Relaxed structures: ScPtAgZn

The outermost plane of Ag on both faces of a (110) film of ScPtAgZn was replaced by Li, Cd or Au. The film has 16 atoms in its cell. They relaxed, at the in-plane lattice that an earlier step gave it.

A (110) film of ScPtAgZn, about 9 Å thick, relaxed in PBEsol:
16
Lattice="6.3723 0 0 0 4.5059 0 0 0 19.7595" pbc="T T F"
Ag 1.14 0 5.782
Zn 6.131 2.253 6.367
Pt 4.75 0 6.734
Sc 2.985 2.253 6.665
Sc 0.386 0 8.444
Zn 3.282 0 8.779
Ag 4.925 2.253 8.766
Pt 1.891 2.253 9.037
Pt 5.077 0 10.723
Ag 1.738 0 10.994
Zn 0.095 2.253 10.98
Sc 3.573 2.253 11.316
Pt 1.564 2.253 13.026
Sc 6.171 0 13.094
Zn 2.944 0 13.392
Ag 4.326 2.253 13.977

A (110) film of ScPtAgZn, about 9 Å thick, with Cd for the outermost Ag, relaxed in PBEsol:
16
Lattice="6.3723 0 0 0 4.5059 0 0 0 21.1964" pbc="T T F"
Cd 1.125 0 6.305
Zn 6.152 2.253 7.135
Pt 4.783 0 7.447
Sc 3.051 2.253 7.364
Sc 0.339 0 9.216
Zn 3.274 0 9.483
Ag 4.917 2.253 9.503
Pt 1.847 2.253 9.696
Pt 5.033 0 11.5
Ag 1.731 0 11.694
Zn 0.088 2.253 11.713
Sc 3.526 2.253 11.98
Pt 1.597 2.253 13.75
Sc 6.237 0 13.833
Zn 2.966 0 14.061
Cd 4.311 2.253 14.891

A (110) film of ScPtAgZn, about 9 Å thick, with Au for the outermost Ag, relaxed in PBEsol:
16
Lattice="6.3723 0 0 0 4.5059 0 0 0 21.1964" pbc="T T F"
Au 1.221 0 6.635
Zn 6.115 2.253 7.04
Sc 2.929 2.253 7.354
Pt 4.741 0 7.461
Sc 0.392 0 9.168
Zn 3.28 0 9.516
Ag 4.907 2.253 9.451
Pt 1.904 2.253 9.772
Pt 5.09 0 11.425
Ag 1.721 0 11.745
Zn 0.094 2.253 11.68
Sc 3.578 2.253 12.028
Pt 1.555 2.253 13.736
Sc 6.115 0 13.842
Zn 2.928 0 14.157
Au 4.407 2.253 14.561
